Relaxed structures: GeSi2N4

One point defect at a time was put into GeSi2N4: N vacancy (site 1 of 4); N vacancy (site 3 of 4); Si-on-Ge antisite. The perfect cell has 28 atoms. Its lattice was held, and the atoms relaxed.

A neutral N vacancy (site 1 of 4) in GeSi2N4 (P21/m), 28-atom cell, spin-polarized, relaxed in PBEsol (VASP):
27
Lattice="0 -5.9297 0 7.7418 0 0.0151 -3.8577 -2.9649 6.7475" pbc="T T T"
N 5.306 -5.415 0.107
N 5.306 -2.445 0.107
Ge 5.26 -3.93 1.157
Ge 5.305 -0.965 1.154
Si 2.237 -3.93 1.581
Si 2.239 -0.965 1.704
N 1.391 -5.416 2.042
N 1.391 -2.445 2.042
N -0.987 -6.895 2.267
N 3.853 -6.895 2.284
N -0.999 -3.93 2.258
N 3.817 -3.93 2.285
Si -0.215 -5.409 2.767
Si -0.215 -2.452 2.767
Si 4.109 -6.895 4.031
Si 4.08 -3.93 4
N 0.059 -5.421 4.467
N 4.885 -5.401 4.481
N 4.885 -2.46 4.481
N 0.059 -2.44 4.467
N 2.488 -6.895 4.692
N 2.483 -3.93 4.705
Si 1.65 -5.413 5.126
Si 1.65 -2.448 5.126
Ge -1.388 -5.302 5.661
Ge -1.388 -2.559 5.661
N -1.448 -6.895 6.617

A neutral N vacancy (site 3 of 4) in GeSi2N4 (P21/m), 28-atom cell, spin-polarized, relaxed in PBEsol (VASP):
27
Lattice="0 -5.9297 0 7.7418 0 0.0151 -3.8577 -2.9649 6.7475" pbc="T T T"
N 5.317 -5.388 0.133
N 5.317 -2.473 0.133
Ge 5.266 -0.965 1.15
Ge 5.477 -3.93 1.299
Si 2.275 -3.93 1.617
Si 2.219 -0.965 1.605
N 1.395 -5.398 2.038
N 1.395 -2.463 2.038
N -1.012 -6.895 2.266
N 3.809 -6.895 2.28
N 3.866 -3.93 2.299
Si -0.21 -5.422 2.743
Si -0.21 -2.439 2.743
Si 4.069 -6.895 3.989
Si 4.057 -3.93 4.01
N 0.044 -5.412 4.463
N 4.873 -5.411 4.472
N 0.044 -2.449 4.463
N 4.873 -2.45 4.472
N 2.474 -6.895 4.702
N 2.466 -3.93 4.712
Si 1.647 -5.418 5.161
Si 1.647 -2.443 5.161
Ge -1.409 -8.373 5.593
Ge -1.409 -5.417 5.593
N -1.464 -6.895 6.636
N -1.45 -3.93 6.631

A neutral Si-on-Ge antisite in GeSi2N4 (P21/m), 28-atom cell, relaxed in PBEsol (VASP):
28
Lattice="0 -5.9297 0 7.7418 0 0.0151 -3.8577 -2.9649 6.7475" pbc="T T T"
N 5.315 -5.352 0.169
N 5.315 -2.509 0.169
Si 5.29 -3.93 1.182
Ge 5.273 -0.965 1.177
Si 2.262 -3.93 1.607
Si 2.226 -0.965 1.618
N 1.411 -5.401 2.054
N 1.411 -2.459 2.054
N -1.033 -3.93 2.227
N 3.89 -3.93 2.245
N -0.978 -6.895 2.264
N 3.817 -6.895 2.297
Si -0.197 -5.401 2.745
Si -0.197 -2.459 2.745
Si 4.069 -6.895 4.009
Si 4.078 -3.93 3.986
N 0.058 -5.401 4.468
N 4.871 -5.412 4.474
N 0.058 -2.46 4.468
N 4.871 -2.449 4.474
N 2.478 -6.895 4.722
N 2.489 -3.93 4.738
Si 1.649 -5.419 5.174
Si 1.649 -2.442 5.174
Ge -1.402 -8.379 5.585
Ge -1.402 -5.411 5.585
N -1.457 -6.895 6.627
N -1.438 -3.93 6.64
